Computed properties of CsPbBrCl2 (Pmn21)

This crystal was derived from CsPbBr3 (Pnma) by replacing 66.7% of the Br by Cl in an ordered pattern.

Method
PBEsol: plane-wave DFT (GPAW), gave the structure
r2SCAN0: hybrid DFT (VASP), at the PBEsol geometry

Computing times, on virtual CPUs of a shared server
Method | k-points | One run
PBEsol (GPAW) | 2×5×1 | 4.5 min on 4 CPUs
MS2 (VASP) | 2×5×1 | not given
r2SCAN0 (VASP) | 1×3×1 | not given
One run is the wall time to compute the 20-atom cell from scratch, at fixed geometry with those k-points, plus any analysis of its bands, orbitals and charges, which differs between methods.

The r2SCAN0 k-mesh misses a band edge, which was reached by a step of 0.11 eV along the PBEsol bands. Spin-orbit coupling is left out of the properties listed below, though the crystal holds Pb. The formation energy's elemental references include the Br2 molecule.

Structure
The crystal is orthorhombic (Pmn21). Its primitive cell in extended XYZ format, in Å:
20
Lattice="9.322 0 0 0 4.4544 0 0 0 16.3317" pbc="T T T"
Br 5.006 1.114 10.051
Br 1.425 1.114 8.121
Br 8.977 3.341 1.885
Br 3.236 3.341 16.286
Cl 1.872 3.341 11.567
Cl 6.205 1.114 16.305
Cl 7.778 3.341 8.139
Cl 2.789 1.114 3.401
Cl 6.499 3.341 12.893
Cl 0.212 1.114 14.559
Cl 4.449 3.341 6.393
Cl 7.484 1.114 4.727
Cs 8.54 1.114 11.071
Cs 3.823 1.114 13.46
Cs 5.443 3.341 2.906
Cs 0.838 3.341 5.294
Pb 7.729 3.341 15.304
Pb 1.525 1.114 0.992
Pb 6.254 1.114 7.138
Pb 3.136 3.341 9.158

Properties
Method | Band gap (eV) | Formation energy (eV/atom) | Volume per atom (Å³)
PBEsol | 2.96 | −1.520 | 33.91
r2SCAN0 | 4.96 | n/a | n/a

In PBEsol the gap is indirect; the valence edge is mainly Br p, Cl p and Pb s; the conduction edge is mainly Pb p.

Experiment
The measured band gap is 2.88 eV (quoted by Ghaithan et al., 2020; on samples of about this composition whose sites are disordered), while r2SCAN0 gives 4.96 eV.

Stability
At 0 K, the machine-learned potential PET-OMAD-S+D3(BJ) finds no imaginary vibration in a supercell of 80 atoms.